Nb2SnSe4Te2 (P3m1)

This crystal was derived from Nb2WSe4Te2 (P3m1) by replacing W by Sn.

How was it computed?
r2SCAN+rVV10: meta-GGA DFT (our DFT code), gave the structure
HSE06: hybrid DFT (our DFT code), at the r2SCAN+rVV10 geometry
rVV10: plane-wave DFT (our DFT code), relaxed for itself

Computing times, on virtual CPUs of a shared AMD EPYC server
Method | k-points | One run
r2SCAN+rVV10 (our DFT code) | 10×10×2 | 94 s on 1 CPU
r2SCAN+rVV10 (VASP) | 10×10×2 | not given
rVV10 (our DFT code) | 10×10×2 | 66 s on 1 CPU
MGGAC (VASP) | 10×10×2 | not given
r2SCAN (VASP) | 10×10×2 | not given
HSE06 (our DFT code) | 10×10×2 | 2.4 min on 8 CPUs
PBEsol+DMFT (w2dynamics) | 12×12×2 | not given
One run is the wall time to compute the 9-atom cell from scratch, at fixed geometry with those k-points, plus any analysis of its bands, orbitals and charges, which differs between methods. DMFT's k-points and times are for primitive cells, which can have fewer atoms, and one run covers its bands and all the iterations of its loop.

A machine-learned potential finds that this structure, once disturbed, distorts and gains at least 43 meV per atom. HSE06 tends to make a metal's bands too wide and its moments too large, so a GGA is often nearer to measurement. The density of states is a broadened average over interpolated bands, and can be 20% or more from the value at the Fermi level itself.

Where are the atoms?
Trigonal, P3m1 (No. 156), with a = 3.515 Å, c = 20.988 Å
Se 1a (0, 0, 0.2290), 1a (0, 0, 0.3858), 1b (1/3, 2/3, 0.0804), 1b (1/3, 2/3, 0.9239)
Nb 1a (0, 0, 0.0023), 1b (1/3, 2/3, 0.3072)
Te 1b (1/3, 2/3, 0.5407), 1b (1/3, 2/3, 0.7604)
Sn 1a (0, 0, 0.6497)

What does the calculation predict?
Property | r2SCAN+rVV10 | HSE06 | rVV10
Formation energy (eV/atom) | −0.591 | n/a | −0.476
Volume per atom (Å³) | 24.95 | n/a | 25.87
Density of states at E_F (states/eV per atom) | 0.85 | 0.73 | 0.93

It has no band gap in r2SCAN+rVV10. It has none in HSE06 either. Dynamical mean-field theory (PBEsol+DMFT in w2dynamics; U = 3 eV and J = 0.48 eV on Nb d; a static U of 3 eV on Se p and 2 eV on Te p) describes the paramagnet at 600 K. Such results depend on U and J, and some true Mott insulators stay metals. The paramagnet is a Fermi liquid. It has a mass enhancement of 1.2 and no large unscreened d moment.